Crystal record: Y3IrO7 (Cmcm)

This crystal was built from La3IrO7 (Cmcm) by replacing La by Y.

How was it computed?
r2SCAN: meta-GGA DFT (our DFT code), gave the structure
PBEsol: plane-wave DFT (our DFT code), relaxed for itself

Computing times, on virtual CPUs of a shared AMD EPYC server
Method | k-points | One run
r2SCAN (our DFT code) | 5×5×4 | 1.9 min on 2 CPUs
r2SCAN (VASP) | 5×5×4 | not given
PBEsol (our DFT code) | 5×5×4 | 2.2 min on 1 CPU
r2SCAN+rVV10 (our DFT code) | 5×5×4 | 69 s on 2 CPUs
HISS (our DFT code) | 5×5×4 | 2.5 min on 12 CPUs
HSE06 (our DFT code) | 5×5×4 | 1.8 min on 12 CPUs
One run is the wall time to compute the 22-atom cell from scratch, at fixed geometry with those k-points, plus any analysis of its bands, orbitals and charges, which differs between methods.

A machine-learned potential finds that this structure, once disturbed, distorts and gains at least 9 meV per atom. r2SCAN tends to overstate a metal's moments. r2SCAN often misses the gap of magnetic compounds like this one. Bulk Y3IrO7 was computed with parallel spins. At its relaxed geometry under PBEsol, one antiparallel start ends about 20 meV per magnetic atom higher, and no other order was tried. That test may not hold for r2SCAN, which finds much larger moments.

Where are the atoms?
The crystal is orthorhombic (Cmcm). Its primitive cell in extended XYZ format, in Å:
22
Lattice="5.2306 -3.6491 0 5.2306 3.6491 0 0 0 7.3393" pbc="T T T"
O 5.231 -0.668 1.835
O 5.231 0.668 5.504
O 1.395 0.152 1.835
O 9.066 -0.152 5.504
O 1.395 -0.152 5.504
O 9.066 0.152 1.835
O 6.576 -1.395 3.936
O 3.885 1.395 3.403
O 3.885 1.395 0.267
O 6.576 -1.395 7.073
O 6.576 1.395 3.403
O 3.885 -1.395 3.936
O 3.885 -1.395 7.073
O 6.576 1.395 0.267
Y 0 0 0
Y 0 0 3.67
Y 7.596 -1.516 1.835
Y 2.865 1.516 5.504
Y 7.596 1.516 5.504
Y 2.865 -1.516 1.835
Ir 5.231 0 0
Ir 5.231 0 3.67

What does the calculation predict?
Property | Method and value
Formation energy (eV/atom) | r2SCAN gives −2.939, PBEsol gives −2.752
Spin moment per atom (μB) | r2SCAN gives 0.18, PBEsol gives 0.16
Volume per atom (Å³) | r2SCAN gives 12.73, PBEsol gives 12.51

It has no band gap in r2SCAN, and the states at the Fermi level are mainly Ir d and O p.

What is known of its stability?
At 0 K, the machine-learned potential SevenNet-0 finds it unstable, with imaginary vibration at the zone centre (down to 72i cm⁻¹).